Relaxed structures: AlSb

A uniaxial stress strained AlSb along [110]. Positive strain is tensile. The atoms and the rest of the lattice relaxed, so that the only stress is the imposed one.

AlSb (F-43m), relaxed in PBEsol+D3(BJ) (SIESTA):
{"group": "F-43m", "cell": {"a": 6.128}, "sites": [["Al", "4a", 0, 0, 0], ["Sb", "4d", 0.25, 0.25, 0.75]]}

AlSb (F-43m), -1% uniaxial strain along [110], relaxed in r2SCAN (VASP):
{"group": "Imm2", "cell": {"a": 4.329, "b": 4.374, "c": 6.211}, "sites": [["Al", "2a", 0, 0, 0.9992], ["Sb", "2b", 0, 0.5, 0.7508]]}

AlSb (F-43m), -1% uniaxial strain along [110], relaxed in PBEsol (Quantum ESPRESSO):
{"group": "Imm2", "cell": {"a": 4.308, "b": 4.354, "c": 6.183}, "sites": [["Al", "2a", 0, 0, 0.9992], ["Sb", "2b", 0, 0.5, 0.7508]]}

AlSb (F-43m), -1% uniaxial strain along [110], relaxed in HSE06 (VASP):
{"group": "Imm2", "cell": {"a": 4.32, "b": 4.365, "c": 6.198}, "sites": [["Al", "2a", 0, 0, 0.0008], ["Sb", "2b", 0, 0.5, 0.2492]]}

AlSb (F-43m), -1% uniaxial strain along [110], relaxed in PBEsol+D3(BJ) (SIESTA):
{"group": "Imm2", "cell": {"a": 4.29, "b": 4.335, "c": 6.158}, "sites": [["Al", "2a", 0, 0, 0.0009], ["Sb", "2b", 0, 0.5, 0.2491]]}

AlSb (F-43m), +1% uniaxial strain along [110], relaxed in r2SCAN (VASP):
{"group": "Imm2", "cell": {"a": 4.371, "b": 4.416, "c": 6.155}, "sites": [["Al", "2a", 0, 0, 0.9992], ["Sb", "2b", 0, 0.5, 0.7508]]}

AlSb (F-43m), +1% uniaxial strain along [110], relaxed in PBEsol (Quantum ESPRESSO):
{"group": "Imm2", "cell": {"a": 4.35, "b": 4.395, "c": 6.125}, "sites": [["Al", "2a", 0, 0, 0.0008], ["Sb", "2b", 0, 0.5, 0.2492]]}

AlSb (F-43m), +1% uniaxial strain along [110], relaxed in HSE06 (VASP):
{"group": "Imm2", "cell": {"a": 4.361, "b": 4.407, "c": 6.143}, "sites": [["Al", "2a", 0, 0, 0.9992], ["Sb", "2b", 0, 0.5, 0.7508]]}

AlSb (F-43m), +1% uniaxial strain along [110], relaxed in PBEsol+D3(BJ) (SIESTA):
{"group": "Imm2", "cell": {"a": 4.332, "b": 4.376, "c": 6.096}, "sites": [["Al", "2a", 0, 0, 0.9991], ["Sb", "2b", 0, 0.5, 0.7509]]}

AlSb (F-43m), +2% uniaxial strain along [110], relaxed in r2SCAN (VASP):
{"group": "Imm2", "cell": {"a": 4.37, "b": 4.46, "c": 6.126}, "sites": [["Al", "2a", 0, 0, 0.9985], ["Sb", "2b", 0, 0.5, 0.7515]]}

AlSb (F-43m), +2% uniaxial strain along [110], relaxed in PBEsol (Quantum ESPRESSO):
{"group": "Imm2", "cell": {"a": 4.348, "b": 4.439, "c": 6.094}, "sites": [["Al", "2a", 0, 0, 0.9984], ["Sb", "2b", 0, 0.5, 0.7516]]}

AlSb (F-43m), +2% uniaxial strain along [110], relaxed in HSE06 (VASP):
{"group": "Imm2", "cell": {"a": 4.36, "b": 4.451, "c": 6.115}, "sites": [["Al", "2a", 0, 0, 0.9985], ["Sb", "2b", 0, 0.5, 0.7515]]}

AlSb (F-43m), +2% uniaxial strain along [110], relaxed in PBEsol+D3(BJ) (SIESTA):
{"group": "Imm2", "cell": {"a": 4.331, "b": 4.42, "c": 6.064}, "sites": [["Al", "2a", 0, 0, 0.9983], ["Sb", "2b", 0, 0.5, 0.7517]]}

AlSb (F-43m), +2% uniaxial strain along [110], other dimensions held, relaxed in r2SCAN (VASP):
{"group": "Imm2", "cell": {"a": 4.372, "b": 4.46, "c": 6.184}, "sites": [["Al", "2a", 0, 0, 0.9986], ["Sb", "2b", 0, 0.5, 0.7514]]}

AlSb (F-43m), +2% uniaxial strain along [110], other dimensions held, relaxed in PBEsol (Quantum ESPRESSO):
{"group": "Imm2", "cell": {"a": 4.352, "b": 4.439, "c": 6.154}, "sites": [["Al", "2a", 0, 0, 0.9985], ["Sb", "2b", 0, 0.5, 0.7515]]}

AlSb (F-43m), +2% uniaxial strain along [110], other dimensions held, relaxed in HSE06 (VASP):
{"group": "Imm2", "cell": {"a": 4.363, "b": 4.451, "c": 6.171}, "sites": [["Al", "2a", 0, 0, 0.9986], ["Sb", "2b", 0, 0.5, 0.7514]]}

AlSb (F-43m), +2% uniaxial strain along [110], other dimensions held, relaxed in PBEsol+D3(BJ) (SIESTA):
{"group": "Imm2", "cell": {"a": 4.333, "b": 4.42, "c": 6.128}, "sites": [["Al", "2a", 0, 0, 0.9984], ["Sb", "2b", 0, 0.5, 0.7516]]}
